Computed properties of Ta3WMo4N4 (P4mm)

The starting structure is that of TaMoN (P4/nmm), with 1/4 of the Ta replaced by W in one ordered arrangement.

How was it computed?
Structure relaxed by PBEsol in the program VASP. Relaxed separately: the machine-learned potential PET-MAD-S 1.6.

Computing times, on virtual CPUs of a shared server
Method | k-points | One run
PBEsol (VASP) | 10×10×2 | 4.4 min on 2 CPUs
r2SCAN (VASP) | 10×10×2 | 3.8 min on 6 CPUs
PET-MAD-S 1.6 | n/a | under 1 s on 1 CPU
One run is the wall time to compute the 12-atom cell from scratch, at fixed geometry with those k-points, plus any analysis of its bands, orbitals and charges, which differs between methods.

The density of states is a broadened average over interpolated bands, and can be 20% or more from the value at the Fermi level itself.

Where are the atoms?
The crystal is tetragonal (P4mm). Its primitive cell in extended XYZ format, in Å:
12
Lattice="-3.0578 0 0 0 -3.0578 0 0 0 15.4904" pbc="T T T"
N 0 0 2.944
N -1.529 -1.529 4.835
N 0 0 10.653
N -1.529 -1.529 12.582
Mo -1.529 -1.529 6.928
Mo 0 0 0.768
Mo -1.529 -1.529 14.743
Mo 0 0 8.498
Ta -1.529 -1.529 2.604
Ta 0 0 12.894
Ta -1.529 -1.529 10.34
W 0 0 5.153

What does the calculation predict?
Method | Formation energy (eV/atom) | Volume per atom (Å³) | Bulk modulus (GPa) | Density of states within 0.4 eV of E_F (states/eV per atom)
PBEsol | −0.744 | 12.07 | n/a | 0.32
PET-MAD-S 1.6 | −0.709 | 12.27 | 256 | n/a

It has no band gap in PBEsol, and the states at the Fermi level are mainly Mo d, Ta d and W d.

What is known of its stability?
At 0 K, PET-MAD-S 1.6 finds it unstable, with imaginary vibration in a supercell of 48 atoms (down to 168i cm⁻¹).